HfRu4VN6 (P3m1)

This crystal was modelled from HfTi4VN6 (P3m1; itself made from TiN by substitution) by replacing Ti by Ru.

How was it computed?
The geometry is from r2SCAN (our DFT code, 500 eV cutoff) under symmetry constraints. Single-point runs followed with the hybrid HSE06 (our DFT code). Values from PBEsol (our DFT code) follow a separate relaxation.

Computing times, on virtual CPUs of a shared AMD EPYC server
Method | k-points | One run
r2SCAN (our DFT code) | 12×12×2 | 68 s on 1 CPU
r2SCAN (GPAW) | 12×12×2 | not given
PBEsol (our DFT code) | 12×12×2 | 29 s on 1 CPU
TPSS (VASP) | 12×12×2 | not given
HSE06 (our DFT code) | 11×11×2 | 52 s on 6 CPUs
PBEsol+DMFT (w2dynamics) | 12×12×2 | not given
One run is the wall time to compute the 12-atom cell from scratch, at fixed geometry with those k-points, plus any analysis of its bands, orbitals and charges, which differs between methods. DMFT's k-points and times are for primitive cells, which can have fewer atoms, and one run covers its bands and all the iterations of its loop.

A machine-learned potential finds that this structure, once disturbed, distorts and gains at least 210 meV per atom. HSE06 tends to make a metal's bands too wide and its moments too large, so a GGA is often nearer to measurement. The density of states is a broadened average over interpolated bands, and can be 20% or more from the value at the Fermi level itself.

Where are the atoms?
The crystal is trigonal (P3m1). Its primitive cell in fractional coordinates:
a, b, c = 3.149, 3.149, 14.127 Å; α, β, γ = 90°, 90°, 120°
N 0.6667 0.3333 0.0872
N 0 0 0.2357
N 0.3333 0.6667 0.3951
N 0.6667 0.3333 0.5625
N 0 0 0.744
N 0.3333 0.6667 0.9192
Ru 0 0 0.025
Ru 0.6667 0.3333 0.3271
Ru 0 0 0.5034
Ru 0.3333 0.6667 0.6815
V 0.3333 0.6667 0.1796
Hf 0.6667 0.3333 0.8396

What is known of its stability?
At 0 K, PBEsol finds it unstable, with imaginary vibration at the zone centre (down to 143i cm⁻¹).

What does the calculation predict?
Property | Method and value
Formation energy (eV/atom) | r2SCAN gives −0.136, PBEsol gives −0.127
Volume per atom (Å³) | r2SCAN gives 10.11, PBEsol gives 9.84
Density of states within 0.4 eV of E_F (states/eV per atom) | r2SCAN gives 0.48, HSE06 gives 0.25, PBEsol gives 0.51
Highest phonon at Γ (cm⁻¹) | PBEsol gives 637

It has no band gap in r2SCAN, and the states at the Fermi level are mainly Ru d. It has none in HSE06 either. N12 in the program VASP disagrees on the formation energy, giving 0.057 eV/atom. Dynamical mean-field theory (PBEsol+DMFT in w2dynamics; U = 4.8 eV and J = 0.62 eV on Ru d; U = 5.8 eV and J = 0.64 eV on V d; a static U of 6 eV on N p) describes the paramagnet at 600 K. Such results depend on U and J, and some true Mott insulators stay metals. The paramagnet is a Fermi liquid. It has a mass enhancement of 1.3 and no large unscreened d moment.